Relaxed structures: ScAgSn

Films of ScAgSn with (10-10) faces were cut to different thicknesses. Each has the bulk's composition, and bare surfaces. The in-plane lattice was held at the bulk's, and all atoms relaxed.

The (10-10) surface of ScAgSn (P63mc), 3.9 Å film, relaxed in r2SCAN:
6
Lattice="4.5843 0 0 0 7.0855 0 0 0 15.6306" pbc="T T F"
Ag 0 1.242 6.375
Sn 0 5.504 6.648
Sc 2.292 3.62 7.63
Sc 2.292 0.077 8
Sn 0 1.961 8.982
Ag 0 4.784 9.256

The (10-10) surface of ScAgSn (P63mc), 3.9 Å film, relaxed in PBEsol:
6
Lattice="4.5568 0 0 0 6.9406 0 0 0 15.6306" pbc="T T F"
Ag 0 1.287 6.445
Sn 0 5.373 6.561
Sc 2.278 3.494 7.645
Sc 2.278 0.023 7.985
Sn 0 1.903 9.069
Ag 0 4.757 9.186

The (10-10) surface of ScAgSn (P63mc), 7.9 Å film, relaxed in r2SCAN:
12
Lattice="4.5843 0 0 0 7.0855 0 0 0 19.5765" pbc="T T F"
Ag 0 1.08 6.409
Sn 0 5.366 6.467
Sc 2.292 3.76 7.775
Sc 2.292 6.961 7.835
Sn 0 2.113 8.964
Ag 0 4.992 9.234
Ag 2.292 1.45 10.342
Sn 2.292 5.656 10.613
Sc 0 3.419 11.742
Sc 0 0.218 11.802
Sn 2.292 1.823 13.109
Ag 2.292 4.623 13.167

The (10-10) surface of ScAgSn (P63mc), 7.9 Å film, relaxed in PBEsol:
12
Lattice="4.5568 0 0 0 6.9406 0 0 0 19.5765" pbc="T T F"
Ag 0 1.135 6.437
Sn 0 5.254 6.476
Sc 2.278 3.624 7.764
Sc 2.278 6.83 7.817
Sn 0 2.037 9.013
Ag 0 4.897 9.215
Ag 2.278 1.426 10.361
Sn 2.278 5.507 10.563
Sc 0 0.154 11.813
Sc 0 3.36 11.759
Sn 2.278 1.784 13.1
Ag 2.278 4.605 13.14

The (10-10) surface of ScAgSn (P63mc), 11.8 Å film, relaxed in r2SCAN:
18
Lattice="4.5843 0 0 0 7.0855 0 0 0 23.5224" pbc="T T F"
Sn 0 5.346 6.409
Ag 0 1.08 6.456
Sc 2.292 3.722 7.729
Sc 2.292 6.916 7.806
Sn 0 2.105 9.019
Ag 0 4.953 9.168
Ag 2.292 1.328 10.344
Sn 2.292 5.566 10.527
Sc 0 0.079 11.73
Sc 0 3.622 11.792
Sn 2.292 2.023 12.995
Ag 2.292 4.87 13.179
Ag 0 1.411 14.354
Sn 0 5.647 14.504
Sc 2.292 3.374 15.717
Sc 2.292 0.18 15.794
Sn 0 1.804 17.114
Ag 0 4.623 17.066

The (10-10) surface of ScAgSn (P63mc), 11.8 Å film, relaxed in PBEsol:
18
Lattice="4.5568 0 0 0 6.9406 0 0 0 23.5224" pbc="T T F"
Sn 0 5.235 6.422
Ag 0 1.123 6.489
Sc 2.278 3.587 7.736
Sc 2.278 6.794 7.818
Sn 0 2.041 9.062
Ag 0 4.88 9.159
Ag 2.278 1.322 10.368
Sn 2.278 5.421 10.515
Sc 0 0.058 11.734
Sc 0 3.528 11.788
Sn 2.278 1.95 13.008
Ag 2.278 4.793 13.155
Ag 0 1.41 14.364
Sn 0 5.511 14.46
Sc 2.278 3.323 15.705
Sc 2.278 0.117 15.786
Ag 0 4.594 17.034
Sn 0 1.765 17.1

The (10-10) surface of ScAgSn (P63mc), 15.8 Å film, relaxed in r2SCAN:
24
Lattice="4.5843 0 0 0 7.0855 0 0 0 27.4683" pbc="T T F"
Ag 0 1.083 6.44
Sn 0 5.346 6.386
Sc 2.292 3.714 7.702
Sc 2.292 6.92 7.791
Sn 0 2.087 9.012
Ag 0 4.936 9.143
Ag 2.292 1.324 10.366
Sn 2.292 5.559 10.49
Sc 0 0.058 11.719
Sc 0 3.586 11.755
Sn 2.292 2.013 13.041
Ag 2.292 4.836 13.118
Ag 0 1.293 14.351
Sn 0 5.556 14.427
Sc 2.292 0.043 15.713
Sc 2.292 3.6 15.75
Sn 0 2.016 16.978
Ag 0 4.867 17.102
Ag 2.292 1.393 18.325
Sn 2.292 5.63 18.456
Sc 0 3.378 19.677
Sc 0 0.171 19.766
Ag 2.292 4.626 21.028
Sn 2.292 1.803 21.082

The (10-10) surface of ScAgSn (P63mc), 15.8 Å film, relaxed in PBEsol:
24
Lattice="4.5568 0 0 0 6.9406 0 0 0 27.4683" pbc="T T F"
Sn 0 5.235 6.412
Ag 0 1.129 6.488
Sc 2.278 3.575 7.73
Sc 2.278 6.799 7.815
Sn 0 2.023 9.067
Ag 0 4.864 9.146
Ag 2.278 1.316 10.398
Sn 2.278 5.415 10.493
Sc 0 0.036 11.738
Sc 0 3.501 11.766
Sn 2.278 1.953 13.051
Ag 2.278 4.769 13.114
Ag 0 1.298 14.354
Sn 0 5.423 14.418
Sc 2.278 0.031 15.703
Sc 2.278 3.507 15.73
Sn 0 1.945 16.975
Ag 0 4.786 17.07
Ag 2.278 1.394 18.323
Sn 2.278 5.493 18.401
Sc 0 0.104 19.739
Sc 0 3.328 19.653
Ag 2.278 4.599 20.98
Sn 2.278 1.765 21.057
